Relaxed structures: C14H14Cl2N2OZn

In C14H14Cl2N2OZn, every Zn atom was replaced by Cd or Hg. Each began in the structure of C14H14Cl2N2OZn, and the atoms and the lattice relaxed within its symmetry.

C14H14Cl2N2OZn (P-1), relaxed in HSE06+D3 (VASP):
{"group": "P-1", "cell": {"a": 7.837, "b": 9.091, "c": 10.419, "alpha": 95.03, "beta": 92.95, "gamma": 93.71}, "sites": [["C", "2i", 0.1831, 0.3914, 0.243], ["C", "2i", 0.1833, 0.8076, 0.9339], ["C", "2i", 0.1892, 0.299, 0.3413], ["C", "2i", 0.197, 0.8854, 0.8253], ["C", "2i", 0.2101, 0.5717, 0.0323], ["C", "2i", 0.2191, 0.6605, 0.923], ["C", "2i", 0.2413, 0.3459, 0.1223], ["C", "2i", 0.247, 0.8155, 0.7121], ["C", "2i", 0.252, 0.1589, 0.3231], ["C", "2i", 0.2554, 0.0589, 0.4296], ["C", "2i", 0.2803, 0.6657, 0.709], ["C", "2i", 0.3039, 0.2062, 0.1031], ["C", "2i", 0.3093, 0.1145, 0.2023], ["C", "2i", 0.3576, 0.6557, 0.4916], ["Cl", "2i", 0.0354, 0.2471, 0.7315], ["Cl", "2i", 0.4979, 0.7562, 0.2174], ["H", "2i", 0.1314, 0.4985, 0.2609], ["H", "2i", 0.1364, 0.988, 0.4247], ["H", "2i", 0.1449, 0.8582, 0.0248], ["H", "2i", 0.1449, 0.336, 0.4349], ["H", "2i", 0.1676, 0.0004, 0.8278], ["H", "2i", 0.1759, 0.6274, 0.1228], ["H", "2i", 0.2389, 0.6925, 0.4499], ["H", "2i", 0.2587, 0.8748, 0.6273], ["H", "2i", 0.2679, 0.1214, 0.5244], ["H", "2i", 0.3524, 0.1712, 0.0105], ["H", "2i", 0.3599, 0.9857, 0.4201], ["H", "2i", 0.3612, 0.0072, 0.1865], ["H", "2i", 0.4075, 0.573, 0.425], ["H", "2i", 0.4529, 0.7486, 0.5117], ["N", "2i", 0.2422, 0.4348, 0.0184], ["N", "2i", 0.2653, 0.5912, 0.8121], ["O", "2i", 0.3277, 0.5847, 0.6063], ["Zn", "2i", 0.2755, 0.3674, 0.8235]]}

C14H14Cl2N2OZn (P-1), relaxed in rVV10 (our DFT code):
{"group": "P-1", "cell": {"a": 7.692, "b": 9.077, "c": 10.392, "alpha": 95.42, "beta": 92.68, "gamma": 94.69}, "sites": [["C", "2i", 0.1811, 0.3917, 0.2488], ["C", "2i", 0.182, 0.8111, 0.9367], ["C", "2i", 0.1867, 0.2984, 0.3476], ["C", "2i", 0.1966, 0.889, 0.8272], ["C", "2i", 0.2081, 0.5737, 0.0359], ["C", "2i", 0.2187, 0.6625, 0.9263], ["C", "2i", 0.24, 0.3458, 0.1261], ["C", "2i", 0.2483, 0.8184, 0.7123], ["C", "2i", 0.25, 0.1572, 0.3281], ["C", "2i", 0.2535, 0.0566, 0.4352], ["C", "2i", 0.2828, 0.6677, 0.7093], ["C", "2i", 0.3028, 0.2047, 0.1055], ["C", "2i", 0.3078, 0.1125, 0.2053], ["C", "2i", 0.3626, 0.6576, 0.4884], ["Cl", "2i", 0.0316, 0.2435, 0.7262], ["Cl", "2i", 0.4942, 0.7612, 0.2182], ["H", "2i", 0.1296, 0.4995, 0.2675], ["H", "2i", 0.1322, 0.9823, 0.4292], ["H", "2i", 0.1419, 0.3353, 0.4427], ["H", "2i", 0.1424, 0.8622, 0.0286], ["H", "2i", 0.1667, 0.0046, 0.8296], ["H", "2i", 0.1715, 0.6292, 0.1271], ["H", "2i", 0.24, 0.6923, 0.4474], ["H", "2i", 0.2605, 0.8778, 0.6269], ["H", "2i", 0.2643, 0.1198, 0.5311], ["H", "2i", 0.352, 0.1699, 0.0115], ["H", "2i", 0.36, 0.0046, 0.1887], ["H", "2i", 0.3615, 0.985, 0.4255], ["H", "2i", 0.4138, 0.5743, 0.4213], ["H", "2i", 0.4597, 0.7529, 0.5094], ["N", "2i", 0.2417, 0.4351, 0.0216], ["N", "2i", 0.2673, 0.5925, 0.8138], ["O", "2i", 0.3321, 0.5848, 0.6054], ["Zn", "2i", 0.2776, 0.3673, 0.8251]]}

C14H14Cl2N2OCd (P-1), relaxed in HSE06+D3 (VASP):
{"group": "P-1", "cell": {"a": 7.883, "b": 9.257, "c": 10.54, "alpha": 94.14, "beta": 91.63, "gamma": 94.93}, "sites": [["C", "2i", 0.1809, 0.8106, 0.9387], ["C", "2i", 0.1845, 0.4019, 0.2512], ["C", "2i", 0.1884, 0.3092, 0.3482], ["C", "2i", 0.1924, 0.8885, 0.8307], ["C", "2i", 0.2105, 0.5794, 0.0375], ["C", "2i", 0.219, 0.6673, 0.928], ["C", "2i", 0.2416, 0.359, 0.1311], ["C", "2i", 0.2428, 0.8235, 0.7178], ["C", "2i", 0.2477, 0.1717, 0.3294], ["C", "2i", 0.2483, 0.0707, 0.4339], ["C", "2i", 0.279, 0.678, 0.7154], ["C", "2i", 0.3012, 0.2219, 0.1116], ["C", "2i", 0.3041, 0.13, 0.2093], ["C", "2i", 0.3552, 0.6682, 0.4984], ["Cd", "2i", 0.2831, 0.3618, 0.8161], ["Cl", "2i", 0.0199, 0.2367, 0.7223], ["Cl", "2i", 0.483, 0.7819, 0.2228], ["H", "2i", 0.1314, 0.9974, 0.4274], ["H", "2i", 0.1358, 0.507, 0.2694], ["H", "2i", 0.1429, 0.8583, 0.0291], ["H", "2i", 0.1445, 0.3439, 0.4413], ["H", "2i", 0.1607, 0.0002, 0.8334], ["H", "2i", 0.1752, 0.6343, 0.1262], ["H", "2i", 0.2364, 0.7003, 0.4579], ["H", "2i", 0.2525, 0.8833, 0.6337], ["H", "2i", 0.2553, 0.1295, 0.5276], ["H", "2i", 0.3493, 0.1882, 0.0197], ["H", "2i", 0.3528, 0.0246, 0.1926], ["H", "2i", 0.354, 0.0023, 0.425], ["H", "2i", 0.4058, 0.5876, 0.4336], ["H", "2i", 0.4483, 0.7621, 0.5142], ["N", "2i", 0.2441, 0.4461, 0.0273], ["N", "2i", 0.2657, 0.6037, 0.8176], ["O", "2i", 0.3271, 0.5994, 0.6139]]}

C14H14Cl2N2OCd (P-1), relaxed in rVV10 (our DFT code):
{"group": "P-1", "cell": {"a": 7.708, "b": 9.242, "c": 10.528, "alpha": 94.26, "beta": 91.38, "gamma": 95.94}, "sites": [["C", "2i", 0.1801, 0.8163, 0.9392], ["C", "2i", 0.1834, 0.4042, 0.2564], ["C", "2i", 0.1872, 0.3103, 0.3539], ["C", "2i", 0.1916, 0.8936, 0.8297], ["C", "2i", 0.2088, 0.5839, 0.0401], ["C", "2i", 0.2186, 0.6714, 0.9298], ["C", "2i", 0.2412, 0.3613, 0.1346], ["C", "2i", 0.2424, 0.827, 0.7155], ["C", "2i", 0.2473, 0.172, 0.3339], ["C", "2i", 0.2483, 0.07, 0.4389], ["C", "2i", 0.2795, 0.6806, 0.714], ["C", "2i", 0.3012, 0.223, 0.1139], ["C", "2i", 0.3042, 0.1302, 0.212], ["C", "2i", 0.3575, 0.6703, 0.494], ["Cd", "2i", 0.2877, 0.3638, 0.8182], ["Cl", "2i", 0.0164, 0.2326, 0.7181], ["Cl", "2i", 0.479, 0.7879, 0.224], ["H", "2i", 0.1278, 0.9942, 0.4324], ["H", "2i", 0.1347, 0.5101, 0.2752], ["H", "2i", 0.1422, 0.8653, 0.0303], ["H", "2i", 0.1427, 0.3445, 0.4482], ["H", "2i", 0.1597, 0.0059, 0.8315], ["H", "2i", 0.1706, 0.6386, 0.1291], ["H", "2i", 0.2347, 0.7016, 0.4547], ["H", "2i", 0.2515, 0.8861, 0.6301], ["H", "2i", 0.2555, 0.1292, 0.5336], ["H", "2i", 0.3495, 0.1898, 0.0206], ["H", "2i", 0.3534, 0.0243, 0.1949], ["H", "2i", 0.3572, 0.0024, 0.4292], ["H", "2i", 0.4082, 0.5885, 0.4289], ["H", "2i", 0.4543, 0.7656, 0.5104], ["N", "2i", 0.2445, 0.4492, 0.0303], ["N", "2i", 0.2668, 0.6066, 0.8183], ["O", "2i", 0.3284, 0.5996, 0.6118]]}

C14H14Cl2N2OCd (P-1), relaxed in r2SCAN+D3(BJ) (our DFT code):
{"group": "P-1", "cell": {"a": 7.724, "b": 9.216, "c": 10.531, "alpha": 93.98, "beta": 91.41, "gamma": 96.17}, "sites": [["C", "2i", 0.1803, 0.8126, 0.9383], ["C", "2i", 0.1857, 0.4026, 0.2537], ["C", "2i", 0.1897, 0.3091, 0.3509], ["C", "2i", 0.1925, 0.8902, 0.8294], ["C", "2i", 0.2086, 0.5806, 0.0386], ["C", "2i", 0.2183, 0.6685, 0.9289], ["C", "2i", 0.2423, 0.3598, 0.1327], ["C", "2i", 0.2433, 0.8245, 0.7163], ["C", "2i", 0.2487, 0.1712, 0.3315], ["C", "2i", 0.2495, 0.0696, 0.4363], ["C", "2i", 0.2796, 0.6786, 0.7151], ["C", "2i", 0.3014, 0.2221, 0.1126], ["C", "2i", 0.3046, 0.1295, 0.2105], ["C", "2i", 0.3567, 0.6688, 0.4978], ["Cd", "2i", 0.2875, 0.3636, 0.8194], ["Cl", "2i", 0.0191, 0.2342, 0.7222], ["Cl", "2i", 0.4799, 0.7823, 0.2249], ["H", "2i", 0.1296, 0.9943, 0.4303], ["H", "2i", 0.1379, 0.5081, 0.2722], ["H", "2i", 0.1419, 0.8604, 0.0286], ["H", "2i", 0.1459, 0.343, 0.4445], ["H", "2i", 0.1611, 0.002, 0.8312], ["H", "2i", 0.1708, 0.6346, 0.1269], ["H", "2i", 0.2352, 0.6998, 0.4583], ["H", "2i", 0.2532, 0.8839, 0.6316], ["H", "2i", 0.2577, 0.1287, 0.53], ["H", "2i", 0.349, 0.1893, 0.0199], ["H", "2i", 0.353, 0.0241, 0.1939], ["H", "2i", 0.3568, 0.0021, 0.4265], ["H", "2i", 0.4069, 0.5879, 0.4332], ["H", "2i", 0.4527, 0.7641, 0.5134], ["N", "2i", 0.2449, 0.4472, 0.0287], ["N", "2i", 0.2665, 0.6044, 0.8186], ["O", "2i", 0.328, 0.5988, 0.6144]]}

C14H14Cl2N2OHg (P-1), relaxed in HSE06+D3 (VASP):
{"group": "P-1", "cell": {"a": 7.776, "b": 9.249, "c": 10.619, "alpha": 86.21, "beta": 89.94, "gamma": 83.61}, "sites": [["C", "2i", 0.1761, 0.1875, 0.9433], ["C", "2i", 0.186, 0.1092, 0.8356], ["C", "2i", 0.19, 0.5956, 0.256], ["C", "2i", 0.1942, 0.6894, 0.352], ["C", "2i", 0.2085, 0.418, 0.042], ["C", "2i", 0.2158, 0.3299, 0.9325], ["C", "2i", 0.2357, 0.173, 0.7223], ["C", "2i", 0.2448, 0.6371, 0.1348], ["C", "2i", 0.2512, 0.9292, 0.434], ["C", "2i", 0.2513, 0.8268, 0.3308], ["C", "2i", 0.2738, 0.3174, 0.7192], ["C", "2i", 0.3027, 0.7739, 0.1133], ["C", "2i", 0.3057, 0.8668, 0.2097], ["C", "2i", 0.3481, 0.326, 0.5018], ["Cl", "2i", 0.0241, 0.7619, 0.7206], ["Cl", "2i", 0.4831, 0.2103, 0.2251], ["H", "2i", 0.135, 0.0077, 0.4267], ["H", "2i", 0.1377, 0.1412, 0.0338], ["H", "2i", 0.1425, 0.4908, 0.276], ["H", "2i", 0.1517, 0.6562, 0.4458], ["H", "2i", 0.154, 0.998, 0.8386], ["H", "2i", 0.1696, 0.364, 0.1298], ["H", "2i", 0.2263, 0.2983, 0.4641], ["H", "2i", 0.2433, 0.1131, 0.6383], ["H", "2i", 0.2526, 0.8718, 0.527], ["H", "2i", 0.3483, 0.8063, 0.0203], ["H", "2i", 0.3525, 0.9721, 0.1911], ["H", "2i", 0.3614, 0.9926, 0.4252], ["H", "2i", 0.4006, 0.4055, 0.4372], ["H", "2i", 0.4411, 0.2291, 0.5141], ["Hg", "2i", 0.2988, 0.6304, 0.8123], ["N", "2i", 0.2466, 0.5491, 0.0321], ["N", "2i", 0.2627, 0.3915, 0.8219], ["O", "2i", 0.3221, 0.3947, 0.6178]]}

C14H14Cl2N2OHg (P-1), relaxed in rVV10 (our DFT code):
{"group": "P-1", "cell": {"a": 7.597, "b": 9.241, "c": 10.643, "alpha": 86.23, "beta": 88.92, "gamma": 82.5}, "sites": [["C", "2i", 0.1733, 0.1812, 0.9448], ["C", "2i", 0.182, 0.1035, 0.8358], ["C", "2i", 0.19, 0.5924, 0.2613], ["C", "2i", 0.1945, 0.6875, 0.3573], ["C", "2i", 0.2068, 0.4123, 0.0452], ["C", "2i", 0.214, 0.3248, 0.9351], ["C", "2i", 0.2312, 0.1687, 0.7211], ["C", "2i", 0.2453, 0.6336, 0.1383], ["C", "2i", 0.2519, 0.9299, 0.4374], ["C", "2i", 0.2522, 0.8257, 0.3345], ["C", "2i", 0.2708, 0.3137, 0.7184], ["C", "2i", 0.3039, 0.7714, 0.1149], ["C", "2i", 0.307, 0.8654, 0.2115], ["C", "2i", 0.3459, 0.3227, 0.4978], ["Cl", "2i", 0.0214, 0.7666, 0.7146], ["Cl", "2i", 0.48, 0.2026, 0.2262], ["H", "2i", 0.1343, 0.0134, 0.4285], ["H", "2i", 0.1356, 0.134, 0.0363], ["H", "2i", 0.1421, 0.4871, 0.2819], ["H", "2i", 0.1492, 0.9919, 0.8383], ["H", "2i", 0.1515, 0.655, 0.4525], ["H", "2i", 0.1664, 0.3585, 0.1338], ["H", "2i", 0.2197, 0.2961, 0.4626], ["H", "2i", 0.2378, 0.1093, 0.636], ["H", "2i", 0.2483, 0.8736, 0.5313], ["H", "2i", 0.3495, 0.8031, 0.0204], ["H", "2i", 0.3539, 0.9713, 0.1919], ["H", "2i", 0.368, 0.9897, 0.4283], ["H", "2i", 0.3988, 0.4031, 0.4328], ["H", "2i", 0.4428, 0.2243, 0.5093], ["Hg", "2i", 0.305, 0.6268, 0.8149], ["N", "2i", 0.2462, 0.5447, 0.0354], ["N", "2i", 0.2613, 0.3873, 0.823], ["O", "2i", 0.3191, 0.3934, 0.6162]]}

C14H14Cl2N2OHg (P-1), relaxed in r2SCAN+D3(BJ) (our DFT code):
{"group": "P-1", "cell": {"a": 7.614, "b": 9.208, "c": 10.633, "alpha": 86.4, "beta": 89.2, "gamma": 82.26}, "sites": [["C", "2i", 0.1741, 0.1859, 0.9428], ["C", "2i", 0.1839, 0.1079, 0.8344], ["C", "2i", 0.1919, 0.5944, 0.2575], ["C", "2i", 0.1961, 0.689, 0.3535], ["C", "2i", 0.2068, 0.4166, 0.0426], ["C", "2i", 0.214, 0.3289, 0.933], ["C", "2i", 0.2335, 0.1723, 0.7207], ["C", "2i", 0.2459, 0.6361, 0.1354], ["C", "2i", 0.252, 0.9301, 0.4347], ["C", "2i", 0.2526, 0.8267, 0.3317], ["C", "2i", 0.2718, 0.3171, 0.7184], ["C", "2i", 0.3035, 0.7733, 0.1131], ["C", "2i", 0.3066, 0.8668, 0.2096], ["C", "2i", 0.3465, 0.3253, 0.5005], ["Cl", "2i", 0.0236, 0.7643, 0.7194], ["Cl", "2i", 0.4808, 0.2086, 0.227], ["H", "2i", 0.1334, 0.0116, 0.4274], ["H", "2i", 0.1358, 0.1396, 0.0335], ["H", "2i", 0.1452, 0.4893, 0.2776], ["H", "2i", 0.1517, 0.9967, 0.8368], ["H", "2i", 0.1539, 0.6563, 0.4478], ["H", "2i", 0.1663, 0.3634, 0.1304], ["H", "2i", 0.2218, 0.2986, 0.4648], ["H", "2i", 0.2409, 0.1129, 0.6361], ["H", "2i", 0.252, 0.8729, 0.5276], ["H", "2i", 0.3485, 0.805, 0.0193], ["H", "2i", 0.3529, 0.9723, 0.191], ["H", "2i", 0.3652, 0.9915, 0.4252], ["H", "2i", 0.3985, 0.4049, 0.4359], ["H", "2i", 0.4429, 0.2271, 0.5122], ["Hg", "2i", 0.3058, 0.627, 0.8145], ["N", "2i", 0.247, 0.5478, 0.0327], ["N", "2i", 0.2615, 0.391, 0.8222], ["O", "2i", 0.3198, 0.3955, 0.6175]]}

C14H14Cl2N2OHg (P-1), held on the lattice of C14H14Cl2N2OZn, relaxed in HSE06+D3 (VASP):
{"group": "P-1", "cell": {"a": 7.83, "b": 9.094, "c": 10.425, "alpha": 94.89, "beta": 92.55, "gamma": 93.96}, "sites": [["C", "2i", 0.1693, 0.8275, 0.9416], ["C", "2i", 0.178, 0.4097, 0.2534], ["C", "2i", 0.1817, 0.3141, 0.3495], ["C", "2i", 0.1829, 0.9063, 0.8335], ["C", "2i", 0.2015, 0.5926, 0.0411], ["C", "2i", 0.2103, 0.6816, 0.9313], ["C", "2i", 0.2369, 0.8396, 0.72], ["C", "2i", 0.2426, 0.3693, 0.1336], ["C", "2i", 0.248, 0.0717, 0.433], ["C", "2i", 0.2484, 0.176, 0.3298], ["C", "2i", 0.2755, 0.6917, 0.7173], ["C", "2i", 0.31, 0.2319, 0.1134], ["C", "2i", 0.3128, 0.1372, 0.2102], ["C", "2i", 0.3567, 0.6784, 0.4999], ["Cl", "2i", 0.0312, 0.2402, 0.7125], ["Cl", "2i", 0.4785, 0.7893, 0.2266], ["H", "2i", 0.1233, 0.5152, 0.2719], ["H", "2i", 0.1284, 0.8766, 0.0323], ["H", "2i", 0.1311, 0.9975, 0.4222], ["H", "2i", 0.1314, 0.3466, 0.4422], ["H", "2i", 0.1504, 0.0202, 0.8359], ["H", "2i", 0.1577, 0.647, 0.1293], ["H", "2i", 0.2371, 0.7105, 0.4565], ["H", "2i", 0.248, 0.9003, 0.6359], ["H", "2i", 0.2519, 0.1303, 0.5287], ["H", "2i", 0.3556, 0.0019, 0.4254], ["H", "2i", 0.3633, 0.2004, 0.0217], ["H", "2i", 0.3676, 0.0317, 0.193], ["H", "2i", 0.4096, 0.595, 0.4359], ["H", "2i", 0.4491, 0.7737, 0.518], ["Hg", "2i", 0.3026, 0.3753, 0.8102], ["N", "2i", 0.2442, 0.4592, 0.0309], ["N", "2i", 0.2615, 0.6175, 0.8207], ["O", "2i", 0.3275, 0.6105, 0.6163]]}

C14H14Cl2N2OHg (P-1), held on the lattice of C14H14Cl2N2OZn, relaxed in rVV10 (our DFT code):
{"group": "P-1", "cell": {"a": 7.692, "b": 9.077, "c": 10.391, "alpha": 95.38, "beta": 92.65, "gamma": 94.74}, "sites": [["C", "2i", 0.1633, 0.8347, 0.9427], ["C", "2i", 0.1772, 0.9128, 0.8333], ["C", "2i", 0.1789, 0.4136, 0.2589], ["C", "2i", 0.1834, 0.316, 0.3544], ["C", "2i", 0.1969, 0.5991, 0.044], ["C", "2i", 0.2073, 0.6879, 0.9337], ["C", "2i", 0.2342, 0.8452, 0.7188], ["C", "2i", 0.2414, 0.3732, 0.136], ["C", "2i", 0.2487, 0.176, 0.3312], ["C", "2i", 0.2496, 0.0699, 0.4339], ["C", "2i", 0.2766, 0.6971, 0.717], ["C", "2i", 0.3071, 0.2339, 0.1123], ["C", "2i", 0.3103, 0.1372, 0.2085], ["C", "2i", 0.3603, 0.6827, 0.4966], ["Cl", "2i", 0.0309, 0.2384, 0.7025], ["Cl", "2i", 0.4753, 0.7971, 0.2273], ["H", "2i", 0.1202, 0.8845, 0.0339], ["H", "2i", 0.1241, 0.0009, 0.4287], ["H", "2i", 0.1256, 0.5203, 0.2795], ["H", "2i", 0.1353, 0.3479, 0.4495], ["H", "2i", 0.1421, 0.0269, 0.8348], ["H", "2i", 0.1487, 0.653, 0.1324], ["H", "2i", 0.2356, 0.7099, 0.4531], ["H", "2i", 0.2448, 0.9054, 0.6335], ["H", "2i", 0.267, 0.1288, 0.5314], ["H", "2i", 0.3516, 0.9933, 0.4187], ["H", "2i", 0.3579, 0.2025, 0.0181], ["H", "2i", 0.3632, 0.0303, 0.1887], ["H", "2i", 0.4171, 0.5992, 0.433], ["H", "2i", 0.4517, 0.7821, 0.5155], ["Hg", "2i", 0.3119, 0.3811, 0.8119], ["N", "2i", 0.2429, 0.4647, 0.0339], ["N", "2i", 0.2626, 0.6235, 0.8222], ["O", "2i", 0.3327, 0.6139, 0.6158]]}

C14H14Cl2N2OHg (P-1), held on the lattice of C14H14Cl2N2OZn, relaxed in r2SCAN+D3(BJ) (our DFT code):
{"group": "P-1", "cell": {"a": 7.686, "b": 9.049, "c": 10.419, "alpha": 94.92, "beta": 92.65, "gamma": 94.93}, "sites": [["C", "2i", 0.166, 0.8302, 0.94], ["C", "2i", 0.1803, 0.909, 0.8315], ["C", "2i", 0.1839, 0.4134, 0.2549], ["C", "2i", 0.1874, 0.3168, 0.3507], ["C", "2i", 0.1988, 0.5949, 0.0405], ["C", "2i", 0.2088, 0.684, 0.9309], ["C", "2i", 0.2363, 0.8422, 0.7181], ["C", "2i", 0.2438, 0.3714, 0.1331], ["C", "2i", 0.248, 0.0711, 0.432], ["C", "2i", 0.2491, 0.1762, 0.3289], ["C", "2i", 0.2769, 0.6942, 0.7164], ["C", "2i", 0.3066, 0.2316, 0.1109], ["C", "2i", 0.3088, 0.1359, 0.2074], ["C", "2i", 0.3589, 0.6819, 0.4991], ["Cl", "2i", 0.0325, 0.2405, 0.7093], ["Cl", "2i", 0.4767, 0.7922, 0.228], ["H", "2i", 0.1234, 0.879, 0.0304], ["H", "2i", 0.1238, 0.0015, 0.4255], ["H", "2i", 0.1336, 0.5207, 0.2747], ["H", "2i", 0.141, 0.3499, 0.4449], ["H", "2i", 0.1465, 0.0229, 0.8331], ["H", "2i", 0.1507, 0.6481, 0.1278], ["H", "2i", 0.2354, 0.7098, 0.456], ["H", "2i", 0.2473, 0.9027, 0.6335], ["H", "2i", 0.2625, 0.1304, 0.528], ["H", "2i", 0.3504, 0.9957, 0.4194], ["H", "2i", 0.3558, 0.1995, 0.0176], ["H", "2i", 0.3594, 0.0286, 0.189], ["H", "2i", 0.4148, 0.5995, 0.4357], ["H", "2i", 0.4505, 0.7806, 0.5176], ["Hg", "2i", 0.3127, 0.3811, 0.8115], ["N", "2i", 0.2456, 0.4618, 0.0308], ["N", "2i", 0.2627, 0.6199, 0.8205], ["O", "2i", 0.3314, 0.6126, 0.6165]]}
